Relaxed structures: LiBaH3

One point defect at a time was put into LiBaH3: H vacancy; Li vacancy; Ba vacancy. The perfect cell has 40 atoms. Its lattice was held, and the atoms relaxed.

LiBaH3 (Pm-3m), relaxed in PBE (CP2K):
{"group": "Pm-3m", "cell": {"a": 4.03}, "sites": [["Ba", "1a", 0, 0, 0], ["H", "3c", 0, 0.5, 0.5], ["Li", "1b", 0.5, 0.5, 0.5]]}

A neutral H vacancy in LiBaH3 (Pm-3m), 40-atom cell, spin-polarized, relaxed in PBEsol (GPAW):
{"group": "P4/mmm", "cell": {"a": 7.903, "c": 7.903}, "sites": [["Ba", "4j", 0.2524, 0.2524, 0], ["Ba", "4k", 0.2507, 0.2507, 0.5], ["H", "1b", 0, 0, 0.5], ["H", "1c", 0.5, 0.5, 0], ["H", "1d", 0.5, 0.5, 0.5], ["H", "2e", 0, 0.5, 0.5], ["H", "2f", 0, 0.5, 0], ["H", "8s", 0, 0.2483, 0.248], ["H", "8t", 0.2503, 0.5, 0.2509], ["Li", "2g", 0, 0, 0.2575], ["Li", "2h", 0.5, 0.5, 0.2508], ["Li", "4i", 0, 0.5, 0.2498]]}

A neutral Li vacancy in LiBaH3 (Pm-3m), 40-atom cell, relaxed in PBEsol (GPAW):
{"group": "Pm-3m", "cell": {"a": 7.903}, "sites": [["Ba", "8g", 0.2456, 0.2456, 0.2456], ["H", "6e", 0, 0, 0.2645], ["H", "6f", 0.2499, 0.5, 0.5], ["H", "12h", 0, 0.2514, 0.5], ["Li", "1b", 0.5, 0.5, 0.5], ["Li", "3c", 0, 0.5, 0.5], ["Li", "3d", 0, 0, 0.5]]}

A neutral Li vacancy in LiBaH3 (Pm-3m), 40-atom cell, relaxed in PBE (CP2K):
{"group": "Pm-3m", "cell": {"a": 8.061}, "sites": [["Ba", "8g", 0.2459, 0.2459, 0.2459], ["H", "6e", 0, 0, 0.2688], ["H", "6f", 0.2501, 0.5, 0.5], ["H", "12h", 0, 0.252, 0.5], ["Li", "1b", 0.5, 0.5, 0.5], ["Li", "3c", 0, 0.5, 0.5], ["Li", "3d", 0, 0, 0.5]]}
